Tetragonal Hf2FeSi from first principles

Hf2FeSi was derived from Hf2FeSi (Cmcm) by relaxing it anew from a structure of space group I-4m2.

Structure relaxed by r2SCAN in our DFT code. Relaxed separately: the hybrid HSE06 (our DFT code), PBEsol (our DFT code) and the machine-learned potential MACE-MPA-0.

Computing times, on virtual CPUs of a shared AMD EPYC server
Method | k-points | One run
r2SCAN (our DFT code) | 11×11×11 | 3.9 min on 1 CPU
r2SCAN (VASP) | 11×11×11 | not given
PBEsol (our DFT code) | 11×11×11 | 2.2 min on 1 CPU
TM (VASP) | 11×11×11 | not given
r2SCAN+rVV10 (our DFT code) | 11×11×11 | 2.1 min on 1 CPU
HSE06 (our DFT code) | 9×9×9 | 2.4 min on 16 CPUs
MACE-MPA-0 | n/a | under 1 s on 1 CPU
PBEsol+DMFT (w2dynamics) | 10×10×10 | not given
One run is the wall time to compute the 8-atom cell from scratch, at fixed geometry with those k-points, plus any analysis of its bands, orbitals and charges, which differs between methods. DMFT's k-points and times are for primitive cells, which can have fewer atoms, and one run covers its bands and all the iterations of its loop.

A machine-learned potential finds that this structure, once disturbed, distorts and gains at least 7 meV per atom. The properties listed below are for a state with no moment on Fe. HSE06 tends to make a metal's bands too wide and its moments too large, so a GGA is often nearer to measurement. The density of states is a broadened average over interpolated bands, and can be 20% or more from the value at the Fermi level itself.

Formation energy (eV/atom): r2SCAN gives −0.438, HSE06 gives −0.228, PBEsol gives −0.610, MACE-MPA-0 gives −0.572
Volume per atom (Å³): r2SCAN gives 16.53, HSE06 gives 16.59, PBEsol gives 16.22, MACE-MPA-0 gives 16.71
Bulk modulus (GPa): MACE-MPA-0 gives 135
Density of states at E_F (states/eV per atom): r2SCAN gives 0.73, HSE06 gives 0.51, PBEsol gives 0.75

It has no band gap in r2SCAN, and the states at the Fermi level are mainly Fe d and Hf d. It has none in HSE06 either. Dynamical mean-field theory (PBEsol+DMFT in w2dynamics; U = 6.6 eV and J = 0.82 eV on Fe d) describes the paramagnet at 600 K. Such results depend on U and J. The paramagnet is a Fermi liquid. It has a mass enhancement of 1.3 and no large unscreened d moment.

At 0 K, MACE-MPA-0 finds it unstable, with imaginary vibration in a supercell of 32 atoms (down to 71i cm⁻¹). In r2SCAN another structure, of space group Cmcm, lies 72 meV/atom lower.

data_Hf2FeSi
_symmetry_space_group_name_H-M 'I-4m2'
_symmetry_Int_Tables_number 119
_cell_length_a 3.65
_cell_length_b 3.65
_cell_length_c 19.855
_cell_angle_alpha 90
_cell_angle_beta 90
_cell_angle_gamma 90
loop_
_atom_site_label
_atom_site_fract_x
_atom_site_fract_y
_atom_site_fract_z
Si1 0.5 0 0.0883
Fe1 0 0 0.3363
Hf1 0 0 0.1969
Hf2 0 0.5 0.0522